Relaxed structures: Co6PtNi

In Co6PtNi, every Co atom was replaced by Fe, Ru, Rh or Ir. Each began in the structure of Co6PtNi, and the atoms and the lattice relaxed within its symmetry.

Rh6PtNi (P-6m2), held on the lattice of Co6PtNi, relaxed in PBEsol (VASP):
{"group": "P-6m2", "cell": {"a": 5.038, "c": 4.038}, "sites": [["Ni", "1e", "2/3", "1/3", 0], ["Pt", "1d", "1/3", "2/3", 0.5], ["Rh", "3j", 0.1654, 0.3309, 0], ["Rh", "3k", 0.339, 0.1695, 0.5]]}
